Trigonal Hf4Ge3Sn from first principles

Hf4Ge3Sn was modelled from Si4Ge3Sn (R3m; itself made from Si by substitution) by replacing Si by Hf.

We optimised the atoms and lattice with plane-wave PBE in VASP, keeping the symmetry. For comparison we relaxed it with the machine-learned potential PET-MAD-S 1.6.

Computing times, on virtual CPUs of a shared server
Method | k-points | One run
PBE (VASP) | 10×10×10 | 4 min on 4 CPUs
SCAN (VASP) | 10×10×10 | 5.7 min on 4 CPUs
PET-MAD-S 1.6 | n/a | under 1 s on 1 CPU
One run is the wall time to compute the 8-atom cell from scratch, at fixed geometry with those k-points, plus any analysis of its bands, orbitals and charges, which differs between methods.

An atom moved by 1.4 Å as the cell relaxed, so its bonds may not be those that it was built with. The density of states is a broadened average over interpolated bands, and can be 20% or more from the value at the Fermi level itself.

The crystal is trigonal (R3m). Its primitive cell in POSCAR format:
Hf4Ge3Sn
1.0
-3.8489 0 0
-1.9244 -3.3332 0
1.9244 1.1111 13.3223
Hf Ge Sn
4 3 1
Direct
0.2106 0.2106 0.6319
0.7236 0.7236 0.1708
0.6401 0.6401 0.9204
0.4676 0.4676 0.4028
0.0948 0.0948 0.2842
0.8392 0.8392 0.5177
0.3475 0.3475 0.0426
0.9266 0.9266 0.7797

Property | Method and value
Formation energy (eV/atom) | PBE gives −0.410, PET-MAD-S 1.6 gives −0.460
Volume per atom (Å³) | PBE gives 21.36, PET-MAD-S 1.6 gives 20.76
Bulk modulus (GPa) | PET-MAD-S 1.6 gives 110
Density of states at E_F (states/eV per atom) | PBE gives 0.42

It has no band gap in PBE, and the states at the Fermi level are mainly Hf d.

At 0 K, PET-MAD-S 1.6 finds no imaginary vibration in a supercell of 32 atoms.